Relaxed structures: BaSnO2S

In BaSnO2S, every Sn atom was replaced by Si, Ge or Pb. Each began in the structure of BaSnO2S, and the atoms and the lattice relaxed within its symmetry.

BaPbO2S (P4/mmm), held on the lattice of BaSnO2S, relaxed in PBE (GPAW):
{"group": "P4/mmm", "cell": {"a": 4.276, "c": 5.056}, "sites": [["Ba", "1d", 0.5, 0.5, 0.5], ["O", "2f", 0, 0.5, 0], ["Pb", "1a", 0, 0, 0], ["S", "1b", 0, 0, 0.5]]}
